Computed properties of Tl4Ga4Se7Te (P3m1)

Tl4Ga4Se7Te was modelled from In4Ga4Se7Te (P3m1; itself made from InSe by substitution) by replacing In by Tl.

We optimised the atoms and lattice with plane-wave r2SCAN+D3(BJ) in VASP, keeping the symmetry. We then ran the hybrid HSE06+D3(BJ) (VASP) on the result. For comparison we relaxed it with rev-vdW-DF2 (VASP).

Computing times, on virtual CPUs of a shared Intel Xeon server
Method | k-points | One run
r2SCAN+D3(BJ) (VASP) | 9×9×1 | not given
r2SCAN+D3(BJ) (GPAW) | 9×9×1 | 17 min on 8 CPUs
rev-vdW-DF2 (VASP) | 9×9×1 | not given
TM (VASP) | 9×9×1 | not given
PBEsol0 (VASP) | 4×4×1 | not given
HSE06+D3(BJ) (VASP) | 8×8×1 | not given
One run is the wall time to compute the 16-atom cell from scratch, at fixed geometry with those k-points, plus any analysis of its bands, orbitals and charges, which differs between methods. HSE06+D3(BJ) (VASP) takes its exact exchange from every second k-point along each axis. Semilocal runs correct the energies, forces and stresses of PBEsol0 (VASP) for a coarse k-mesh, and a single run's time leaves them out.

Spin-orbit coupling is left out of the properties listed below, though the crystal holds Te and Tl.

The crystal is trigonal (P3m1). Its primitive cell in extended XYZ format, in Å:
16
Lattice="3.9688 0 0 -1.9844 3.4371 0 0 0 33.0505" pbc="T T T"
Ga 0 0 9.69
Ga 0 2.291 14.955
Ga 0 0 23.525
Ga 0 2.291 31.711
Se 1.984 1.146 13.91
Se 1.984 1.146 2.687
Se 0 2.291 10.757
Se 0 2.291 5.682
Se 1.984 1.146 30.661
Se 1.984 1.146 18.986
Se 0 2.291 27.546
Tl 0 0 7.072
Tl 0 2.291 1.279
Tl 0 0 26.137
Tl 0 2.291 17.574
Te 0 2.291 22.232

Band gap (eV): r2SCAN+D3(BJ) gives 0.04, HSE06+D3(BJ) gives 0.29
Formation energy (eV/atom): r2SCAN+D3(BJ) gives −0.387, rev-vdW-DF2 gives −0.279
Volume per atom (Å³): r2SCAN+D3(BJ) gives 28.18, rev-vdW-DF2 gives 28.61